Relaxed structures: W2As3

In W2As3, one W atom in 12 (8-fold site) was replaced by Zn or Ir. All runs used one cell of 30 atoms, in which the atoms and the lattice relaxed.

W2As3 (C2/m), relaxed in HSE06:
{"group": "C2/m", "cell": {"a": 13.271, "b": 3.295, "c": 9.551, "beta": 124.69}, "sites": [["As", "4i", 0.0843, 0, 0.8137], ["As", "4i", 0.1053, 0.5, 0.1302], ["As", "4i", 0.1237, 0.5, 0.546], ["W", "4i", 0.1536, 0, 0.3736], ["W", "4i", 0.2478, 0.5, 0.8725]]}

W2As3 (C2/m), relaxed in HSE12s:
{"group": "C2/m", "cell": {"a": 13.23, "b": 3.296, "c": 9.528, "beta": 124.65}, "sites": [["As", "4i", 0.0844, 0, 0.8134], ["As", "4i", 0.1051, 0.5, 0.1303], ["As", "4i", 0.1237, 0.5, 0.5461], ["W", "4i", 0.1535, 0, 0.3738], ["W", "4i", 0.2479, 0.5, 0.8729]]}

Zn substituting for W (8-fold site) in W2As3 (C2/m), 1 in 12, relaxed in r2SCAN:
30
Lattice="-6.5985 5.0395 -0.0024 6.5985 5.0395 0.0024 -1.1798 -5.0395 -7.9548" pbc="T T T"
W 1.472 -1.68 -7.001
W -5.115 -0.011 -6.959
W 1.483 1.69 -6.956
As -0.487 3.36 -6.975
As -0.478 -3.359 -6.857
As -0.478 0 -6.857
As -3.305 -1.68 -6.488
As 3.286 -0.017 -6.487
As -3.312 1.697 -6.489
W -1.175 1.797 -5.027
W -1.175 4.922 -5.027
Zn -1.426 -1.68 -4.731
As 1.315 1.679 -4.363
As -5.413 3.36 -4.409
As 1.315 5.04 -4.363
As -2.477 0.212 -3.564
As 4.121 1.467 -3.562
As -2.554 3.36 -3.603
W -0.003 0.043 -2.959
W 0.002 3.36 -2.968
W -0.003 6.676 -2.959
As 2.181 3.36 -1.518
As -4.449 5.028 -1.491
As 2.15 6.731 -1.488
As -0.678 8.399 -1.127
As -0.619 1.676 -1.02
W -2.615 3.36 -1.014
As -0.619 5.044 -1.02
W 3.979 5.079 -1.019
W -2.619 6.68 -1.021

Zn substituting for W (8-fold site) in W2As3 (C2/m), 1 in 12, relaxed in PBEsol:
30
Lattice="-6.56 4.945 -0.0188 6.56 4.945 0.0188 -1.1925 -4.945 -7.9375" pbc="T T T"
W 1.457 -1.648 -6.979
W -5.1 -0.015 -6.952
As -0.505 3.297 -6.971
W 1.46 1.663 -6.933
As -0.499 -3.281 -6.823
As -0.499 -0.015 -6.823
As -3.258 -1.648 -6.48
As 3.284 -0.013 -6.458
As -3.276 1.661 -6.477
W -1.173 1.762 -5.03
W -1.173 4.832 -5.03
Zn -1.402 -1.648 -4.703
As 1.329 1.655 -4.358
As -5.321 3.297 -4.419
As 1.329 4.938 -4.358
As -2.521 0.22 -3.558
As -2.589 3.297 -3.593
As 4.039 1.428 -3.539
W -0.017 0.037 -2.954
W -0.017 6.556 -2.954
W -0.017 3.297 -2.942
As 2.133 3.297 -1.518
As -4.464 4.936 -1.504
As 2.096 6.602 -1.485
As -0.677 8.242 -1.124
As -0.617 1.644 -1.016
W -2.608 3.297 -1.023
As -0.617 4.95 -1.016
W 3.949 4.981 -1.012
W -2.611 6.557 -1.031

Zn substituting for W (8-fold site) in W2As3 (C2/m), 1 in 12, relaxed in HSE06:
30
Lattice="-6.5639 4.9978 -0.0101 6.5639 4.9978 0.0101 -1.1828 -4.9978 -7.9235" pbc="T T T"
W 1.458 -1.666 -6.968
W -5.094 -0.007 -6.936
W 1.47 1.673 -6.926
As -0.494 3.332 -6.95
As -0.489 -3.332 -6.841
As -0.489 0.001 -6.841
As -3.282 -1.666 -6.472
As 3.28 -0.018 -6.455
As -3.284 1.684 -6.465
W -1.17 1.77 -4.996
W -1.17 4.893 -4.996
Zn -1.398 -1.666 -4.736
As -5.333 3.332 -4.391
As 1.322 1.664 -4.347
As 1.322 5 -4.347
As -2.577 3.332 -3.599
As -2.486 0.216 -3.537
As 4.078 1.45 -3.527
W -0.01 0.037 -2.955
W -0.015 3.332 -2.968
W -0.01 6.627 -2.955
As 2.141 3.332 -1.506
As -4.445 4.986 -1.487
As 2.119 6.676 -1.477
As -0.677 8.33 -1.11
As -0.619 1.657 -1.016
W -2.606 3.332 -1.016
As -0.619 5.007 -1.016
W 3.948 5.029 -1.004
W -2.616 6.633 -1.015

Ir substituting for W (8-fold site) in W2As3 (C2/m), 1 in 12, relaxed in r2SCAN:
30
Lattice="-6.6713 4.9892 0.015 6.6713 4.9892 -0.015 -1.1725 -4.9892 -7.8877" pbc="T T T"
W 1.542 -1.663 -6.941
W -5.16 0.027 -6.864
W 1.511 1.636 -6.879
As -0.449 3.326 -6.865
As -0.463 -3.285 -6.833
As -0.463 -0.041 -6.833
As -3.381 -1.663 -6.398
As 3.359 -0.005 -6.42
As -3.312 1.668 -6.405
Ir -1.329 -1.663 -4.952
W -1.165 1.67 -4.947
W -1.165 4.982 -4.947
As 1.344 1.647 -4.31
As -5.485 3.326 -4.338
As 1.344 5.005 -4.31
As -2.492 0.046 -3.57
As 4.18 1.617 -3.585
As -2.532 3.326 -3.605
W 0.001 3.326 -2.963
W 0.001 0.039 -2.914
W 0.001 6.614 -2.914
As 2.174 3.326 -1.51
As -4.494 5.004 -1.461
As 2.177 6.637 -1.476
As -0.664 8.315 -1.057
As -0.682 1.667 -1.008
W -2.662 3.326 -0.992
As -0.682 4.985 -1.008
W 4.015 4.966 -1.013
W -2.657 6.675 -0.998

Ir substituting for W (8-fold site) in W2As3 (C2/m), 1 in 12, relaxed in PBEsol:
30
Lattice="-6.6406 4.8876 -0.0048 6.6406 4.8876 0.0048 -1.1906 -4.8876 -7.8805" pbc="T T T"
W 1.511 -1.629 -6.917
W -5.15 0.018 -6.868
W 1.49 1.611 -6.863
As -0.478 -3.225 -6.842
As -0.478 -0.033 -6.842
As -0.47 3.258 -6.849
As -3.342 -1.629 -6.404
As 3.354 -0.002 -6.396
As -3.287 1.632 -6.401
Ir -1.308 -1.629 -4.957
W -1.175 1.606 -4.95
W -1.175 4.91 -4.95
As -5.39 3.258 -4.353
As 1.348 1.614 -4.309
As 1.348 4.903 -4.309
As -2.534 0.039 -3.554
As -2.571 3.258 -3.608
As 4.107 1.59 -3.549
W -0.008 0.013 -2.905
W -0.022 3.258 -2.948
W -0.008 6.504 -2.905
As 2.12 3.258 -1.503
As -4.507 4.901 -1.48
As 2.134 6.504 -1.476
As -0.687 1.627 -1.012
W -2.657 3.258 -1.005
As -0.687 4.89 -1.012
W 3.985 4.863 -0.999
W -2.656 6.541 -1.004
As -0.665 8.146 -1.038

Ir substituting for W (8-fold site) in W2As3 (C2/m), 1 in 12, relaxed in HSE06:
30
Lattice="-6.644 4.9394 0.0096 6.644 4.9394 -0.0096 -1.174 -4.9394 -7.8581" pbc="T T T"
W 1.533 -1.646 -6.908
W 1.5 1.625 -6.851
As -0.466 -3.252 -6.819
W -5.144 0.021 -6.842
As -0.466 -0.041 -6.819
As -0.458 3.293 -6.84
As -3.354 -1.646 -6.382
As 3.357 -0.001 -6.392
As -3.287 1.647 -6.383
Ir -1.322 -1.646 -4.952
W -1.157 1.634 -4.926
W -1.157 4.952 -4.926
As 1.346 1.632 -4.294
As -5.447 3.293 -4.329
As 1.346 4.954 -4.294
As -2.495 0.039 -3.55
As 4.149 1.608 -3.56
As -2.538 3.293 -3.604
W -0.01 3.293 -2.951
W -0.004 0.033 -2.901
W -0.004 6.553 -2.901
As 2.146 3.293 -1.498
As -4.495 4.953 -1.458
As 2.149 6.572 -1.467
As -0.681 1.649 -0.996
W -2.653 3.293 -0.994
As -0.681 4.937 -0.996
W 3.994 4.919 -1.005
W -2.65 6.606 -0.996
As -0.662 8.232 -1.04

Ir substituting for W (8-fold site) in W2As3 (C2/m), 1 in 12, relaxed in HSE12s:
30
Lattice="-6.6279 4.9396 0.01 6.6279 4.9396 -0.01 -1.1707 -4.9396 -7.8406" pbc="T T T"
W 1.531 -1.647 -6.895
As -0.466 -3.252 -6.803
W -5.129 0.021 -6.828
As -0.466 -0.041 -6.803
W 1.499 1.626 -6.838
As -0.457 3.293 -6.825
As -3.348 -1.647 -6.365
As 3.346 -0.001 -6.378
As -3.282 1.647 -6.368
Ir -1.325 -1.647 -4.946
W -1.155 1.635 -4.914
W -1.155 4.952 -4.914
As 1.343 1.632 -4.284
As -5.436 3.293 -4.32
As 1.343 4.954 -4.284
As 4.139 1.609 -3.554
As -2.531 3.293 -3.595
As -2.489 0.038 -3.544
W -0.002 0.031 -2.894
W -0.009 3.293 -2.945
W -0.002 6.555 -2.894
As 2.142 3.293 -1.496
As -4.481 4.955 -1.454
As 2.147 6.571 -1.464
As -0.678 1.649 -0.992
W -2.647 3.293 -0.988
As -0.678 4.937 -0.992
W 3.985 4.917 -1.003
W -2.643 6.609 -0.993
As -0.657 8.233 -1.036
